CoNi2Cu (C2/m)

The starting structure is that of Cu (Fm-3m), with 1/2 of the Cu replaced by Ni and 1/4 of the Cu replaced by Co in one ordered arrangement.

Method
Structure relaxed by PBEsol in the program VASP. Also run on that structure: r2SCAN (VASP). Relaxed separately: the machine-learned potential PET-OMat-S.

Computing times, on virtual CPUs of a shared server
Method | k-points | One run
PBEsol (VASP) | 15×15×8 | 2.3 min on 8 CPUs
r2SCAN (VASP) | 15×15×8 | 12 min on 16 CPUs
PET-OMat-S | n/a | under 1 s on 1 CPU
One run is the wall time to compute the 4-atom cell from scratch, at fixed geometry with those k-points, plus any analysis of its bands, orbitals and charges, which differs between methods.

The density of states is a broadened average over interpolated bands, and can be 20% or more from the value at the Fermi level itself. The Fermi velocity is from interpolated bands, which at times puts it 10 to 20% too low. Bulk CoNi2Cu was computed with parallel spins. At its relaxed geometry under PBEsol, one antiparallel start ends about 90 meV per magnetic atom higher, and no other order was tried.

Structure
{"space_group": "C2/m (No. 12)", "abc_angstrom": [8.153, 2.451, 4.303], "angles": [90, 99.55, 90], "sites": [["Co", "2c", 0, 0, 0.5], ["Ni", "4i", 0.2519, 0, 0.2546], ["Cu", "2b", 0, 0.5, 0]]}

Stability
At 0 K, PET-OMat-S finds no imaginary vibration in a supercell of 32 atoms. In PBEsol it is unstable against its elements.

Properties
Formation energy (eV/atom): PBEsol gives 0.053, PET-OMat-S gives 0.055
Spin moment per atom (μB): PBEsol gives 0.68, r2SCAN gives 0.75
Volume per atom (Å³): PBEsol gives 10.60, PET-OMat-S gives 11.02
Bulk modulus (GPa): PET-OMat-S gives 186
Density of states at E_F (states/eV per atom): PBEsol gives 1.07, r2SCAN gives 0.85
Mean Fermi velocity (10⁵ m/s): PBEsol gives 2.6, r2SCAN gives 3.2

It has no band gap in PBEsol, and the states at the Fermi level are mainly Ni d and Co d.